Relaxed structures: Sc2Cu2Bi

One point defect at a time was put into Sc2Cu2Bi: Sc vacancy; Cu vacancy; Bi vacancy. The perfect cell has 30 atoms. Its lattice was held, and the atoms relaxed.

Sc2Cu2Bi (P4/mbm), relaxed in r2SCAN+rVV10:
{"group": "P4/mbm", "cell": {"a": 6.938, "c": 3.883}, "sites": [["Bi", "2b", 0, 0, 0.5], ["Cu", "4h", 0.1212, 0.3788, 0.5], ["Sc", "4g", 0.1649, 0.6649, 0]]}

A neutral Sc vacancy in Sc2Cu2Bi (P4/mbm), 30-atom cell, relaxed in r2SCAN:
{"group": "Amm2", "cell": {"a": 11.71, "b": 9.849, "c": 9.849}, "sites": [["Bi", "4e", 0.5, 0.249, 0.2495], ["Bi", "8f", 0.1626, 0.2482, 0.7492], ["Cu", "2b", 0.5, 0, 0.12], ["Cu", "2b", 0.5, 0, 0.879], ["Cu", "4c", 0.1639, 0, 0.1212], ["Cu", "4c", 0.1683, 0, 0.8784], ["Cu", "4e", 0.5, 0.1215, 0.4992], ["Cu", "8f", 0.1723, 0.1199, 0.5008], ["Sc", "2a", 0, 0, 0.336], ["Sc", "4c", 0.3326, 0, 0.3328], ["Sc", "4c", 0.3349, 0, 0.6657], ["Sc", "4d", 0, 0.1691, 0.0044], ["Sc", "8f", 0.3317, 0.1647, 0.9993]]}

A neutral Sc vacancy in Sc2Cu2Bi (P4/mbm), 30-atom cell, relaxed in PBEsol:
{"group": "Amm2", "cell": {"a": 11.472, "b": 9.823, "c": 9.823}, "sites": [["Bi", "4e", 0.5, 0.2493, 0.2498], ["Bi", "8f", 0.1617, 0.247, 0.7491], ["Cu", "2b", 0.5, 0, 0.1202], ["Cu", "2b", 0.5, 0, 0.8784], ["Cu", "4c", 0.1649, 0, 0.1223], ["Cu", "4c", 0.1659, 0, 0.8781], ["Cu", "4e", 0.5, 0.1217, 0.4998], ["Cu", "8f", 0.171, 0.1202, 0.5006], ["Sc", "2a", 0, 0, 0.3364], ["Sc", "4c", 0.3325, 0, 0.3334], ["Sc", "4c", 0.3337, 0, 0.666], ["Sc", "4d", 0, 0.1682, 0.0035], ["Sc", "8f", 0.331, 0.1649, 0.9988]]}

A neutral Sc vacancy in Sc2Cu2Bi (P4/mbm), 30-atom cell, relaxed in r2SCAN+rVV10:
{"group": "Amm2", "cell": {"a": 11.649, "b": 9.811, "c": 9.811}, "sites": [["Bi", "4e", 0.5, 0.2491, 0.2495], ["Bi", "8f", 0.1625, 0.2481, 0.7493], ["Cu", "2b", 0.5, 0, 0.1202], ["Cu", "2b", 0.5, 0, 0.8786], ["Cu", "4c", 0.1642, 0, 0.1214], ["Cu", "4c", 0.1666, 0, 0.8777], ["Cu", "4e", 0.5, 0.1217, 0.4993], ["Cu", "8f", 0.1714, 0.12, 0.5012], ["Sc", "2a", 0, 0, 0.336], ["Sc", "4c", 0.3326, 0, 0.3328], ["Sc", "4c", 0.3347, 0, 0.6659], ["Sc", "4d", 0, 0.1693, 0.0043], ["Sc", "8f", 0.3314, 0.1649, 0.9991]]}

A neutral Cu vacancy in Sc2Cu2Bi (P4/mbm), 30-atom cell, relaxed in r2SCAN:
{"group": "Amm2", "cell": {"a": 11.71, "b": 9.849, "c": 9.849}, "sites": [["Bi", "4d", 0, 0.2466, 0.7543], ["Bi", "8f", 0.3336, 0.2499, 0.2495], ["Cu", "2a", 0, 0, 0.1164], ["Cu", "4c", 0.3258, 0, 0.8785], ["Cu", "4c", 0.3331, 0, 0.1205], ["Cu", "4d", 0, 0.1209, 0.5017], ["Cu", "8f", 0.3307, 0.1211, 0.4999], ["Sc", "2b", 0.5, 0, 0.335], ["Sc", "2b", 0.5, 0, 0.6647], ["Sc", "4c", 0.1652, 0, 0.6662], ["Sc", "4c", 0.1654, 0, 0.3339], ["Sc", "4e", 0.5, 0.1635, 0.998], ["Sc", "8f", 0.1635, 0.1641, 0.0003]]}

A neutral Cu vacancy in Sc2Cu2Bi (P4/mbm), 30-atom cell, relaxed in PBEsol:
{"group": "Amm2", "cell": {"a": 11.472, "b": 9.823, "c": 9.823}, "sites": [["Bi", "4d", 0, 0.2463, 0.7537], ["Bi", "8f", 0.3334, 0.25, 0.7496], ["Cu", "2a", 0, 0, 0.1164], ["Cu", "4c", 0.3285, 0, 0.8782], ["Cu", "4c", 0.3321, 0, 0.1209], ["Cu", "4d", 0, 0.1213, 0.5014], ["Cu", "8f", 0.3306, 0.1214, 0.5], ["Sc", "2b", 0.5, 0, 0.3348], ["Sc", "2b", 0.5, 0, 0.6647], ["Sc", "4c", 0.1651, 0, 0.6671], ["Sc", "4c", 0.1652, 0, 0.3335], ["Sc", "4e", 0.5, 0.1643, 0.9989], ["Sc", "8f", 0.1637, 0.1638, 0.9999]]}

A neutral Cu vacancy in Sc2Cu2Bi (P4/mbm), 30-atom cell, relaxed in r2SCAN+rVV10:
{"group": "Amm2", "cell": {"a": 11.649, "b": 9.811, "c": 9.811}, "sites": [["Bi", "4d", 0, 0.2464, 0.7542], ["Bi", "8f", 0.3336, 0.2499, 0.2495], ["Cu", "2a", 0, 0, 0.1166], ["Cu", "4c", 0.3263, 0, 0.8783], ["Cu", "4c", 0.333, 0, 0.1207], ["Cu", "4d", 0, 0.1211, 0.5016], ["Cu", "8f", 0.3305, 0.1214, 0.5], ["Sc", "2b", 0.5, 0, 0.3349], ["Sc", "2b", 0.5, 0, 0.6649], ["Sc", "4c", 0.165, 0, 0.6667], ["Sc", "4c", 0.1653, 0, 0.3336], ["Sc", "4e", 0.5, 0.1638, 0.9981], ["Sc", "8f", 0.1634, 0.1641, 0.0001]]}

A neutral Bi vacancy in Sc2Cu2Bi (P4/mbm), 30-atom cell, relaxed in r2SCAN:
{"group": "P4/m", "cell": {"a": 6.965, "c": 11.71}, "sites": [["Bi", "1c", 0.5, 0.5, 0], ["Bi", "2g", 0, 0, 0.3236], ["Bi", "2h", 0.5, 0.5, 0.3343], ["Cu", "4j", 0.1161, 0.3688, 0], ["Cu", "8l", 0.1215, 0.3798, 0.3312], ["Sc", "4k", 0.1631, 0.6654, 0.5], ["Sc", "8l", 0.1668, 0.6633, 0.1631]]}

A neutral Bi vacancy in Sc2Cu2Bi (P4/mbm), 30-atom cell, relaxed in PBEsol:
{"group": "P4/m", "cell": {"a": 6.946, "c": 11.472}, "sites": [["Bi", "1c", 0.5, 0.5, 0], ["Bi", "2g", 0, 0, 0.3238], ["Bi", "2h", 0.5, 0.5, 0.3345], ["Cu", "4j", 0.1161, 0.3683, 0], ["Cu", "8l", 0.1221, 0.3796, 0.3308], ["Sc", "4k", 0.1627, 0.667, 0.5], ["Sc", "8l", 0.1666, 0.6644, 0.1628]]}

A neutral Bi vacancy in Sc2Cu2Bi (P4/mbm), 30-atom cell, relaxed in r2SCAN+rVV10:
{"group": "P4/m", "cell": {"a": 6.938, "c": 11.649}, "sites": [["Bi", "1c", 0.5, 0.5, 0], ["Bi", "2g", 0, 0, 0.3238], ["Bi", "2h", 0.5, 0.5, 0.3343], ["Cu", "4j", 0.116, 0.3681, 0], ["Cu", "8l", 0.1218, 0.3796, 0.3312], ["Sc", "4k", 0.1633, 0.6658, 0.5], ["Sc", "8l", 0.1669, 0.6638, 0.163]]}
